Monoclinic CuMn2BiSe4 from first principles

The starting structure is that of CdMnTe2 (R3m), with Te replaced by Se and Cd replaced by equal parts of Cu and Bi in one ordered arrangement.

Structure relaxed by PBEsol in the program GPAW. Relaxed separately: the machine-learned potential PET-OMat-S.

Computing times, on virtual CPUs of a shared server
Method | k-points | One run
PBEsol (GPAW) | 6×6×4 | 2.1 min on 8 CPUs
PET-OMat-S | n/a | under 1 s on 1 CPU
One run is the wall time to compute the 8-atom cell from scratch, at fixed geometry with those k-points, plus any analysis of its bands, orbitals and charges, which differs between methods.

A machine-learned potential finds that this structure, once disturbed, distorts and gains at least 8 meV per atom. Spin-orbit coupling is left out of the properties listed below, though the crystal holds Bi. The formation energy's elemental references include antiferromagnetic fcc Mn. In PBEsol, the conduction edge lies off the points of symmetry and was only roughly located, which at times puts the electron mass 10% or more off. Bulk CuMn2BiSe4 was computed with one antiparallel order, which can lower its symmetry. At its relaxed geometry under PBEsol, the parallel order ends about 240 meV per magnetic atom higher, and no other order was tried.

The crystal is monoclinic (Cm). Its primitive cell in extended XYZ format, in Å:
8
Lattice="-2.0597 6.9936 0.0006 2.0597 6.9936 0.0006 0 -0.4372 -6.6402" pbc="T T T"
Mn 0 3.423 -4.892
Mn 0 10.18 -1.268
Cu 0 13.933 -0.294
Se 0 11.265 -5.987
Se 0 0.969 -4.994
Se 0 3.812 -2.49
Se 0 7.675 -1.257
Bi 0 6.549 -3.714

Band gap (eV): PBEsol gives 0.33
Formation energy (eV/atom): PBEsol gives −0.199, PET-OMat-S gives −0.283
Volume per atom (Å³): PBEsol gives 23.91, PET-OMat-S gives 26.79
Bulk modulus (GPa): PET-OMat-S gives 46
Harmonic-mean electron mass (m_e): PBEsol gives 0.886

In PBEsol the gap is indirect; the valence edge is mainly Mn d and Se p.

At 0 K, PET-OMat-S finds no imaginary vibration in a supercell of 64 atoms.